Relaxed structures: TiNbGe2Si2

Films of TiNbGe2Si2 with (110) faces were cut to different thicknesses. Each has the bulk's composition, and bare surfaces. Indices refer to the conventional cell of the ordered crystal (F222). The in-plane lattice was held at the bulk's, and all atoms relaxed.

The (110) surface of TiNbGe2Si2 (F222), 4.2 Å film, relaxed in PBEsol (GPAW):
12
Lattice="4.8715 0 0 0 8.6791 0 0 0 16.4955" pbc="T T F"
Ge 3.087 3.198 6.751
Ge 0.45 4.755 6.819
Si 1.204 1.21 7.259
Si 3.648 6.755 7.313
Ti 1.204 7.325 7.623
Nb 3.664 0.625 7.721
Nb 2.403 4.964 8.774
Ti 4.863 2.986 8.872
Si 2.418 2.415 9.183
Si 4.862 5.55 9.236
Ge 0.745 0.416 9.676
Ge 2.979 7.537 9.744

The (110) surface of TiNbGe2Si2 (F222), 8.5 Å film, relaxed in PBEsol (GPAW):
24
Lattice="4.8715 0 0 0 8.6791 0 0 0 20.7237" pbc="T T F"
Ge 2.618 4.509 6.549
Si 0.297 1.938 6.733
Nb 3.634 0.009 7.236
Ti 1.21 6.531 7.276
Si 2.538 2.271 7.821
Ge 0.089 4.246 7.802
Si 3.676 6.454 8.441
Ge 1.207 0.053 8.466
Ti 0.018 2.191 9.401
Nb 2.455 4.336 9.378
Ge 3.595 0.01 9.937
Si 1.117 6.507 9.927
Si 2.498 2.168 10.797
Ge 0.02 4.35 10.787
Ti 3.597 6.53 11.323
Nb 1.16 8.676 11.346
Si 4.81 2.114 12.283
Ge 2.408 4.392 12.258
Si 1.077 6.61 12.902
Ge 3.527 8.586 12.922
Ti 2.405 2.192 13.447
Nb 4.853 4.349 13.488
Si 3.318 6.277 13.991
Ge 0.997 0.17 14.175
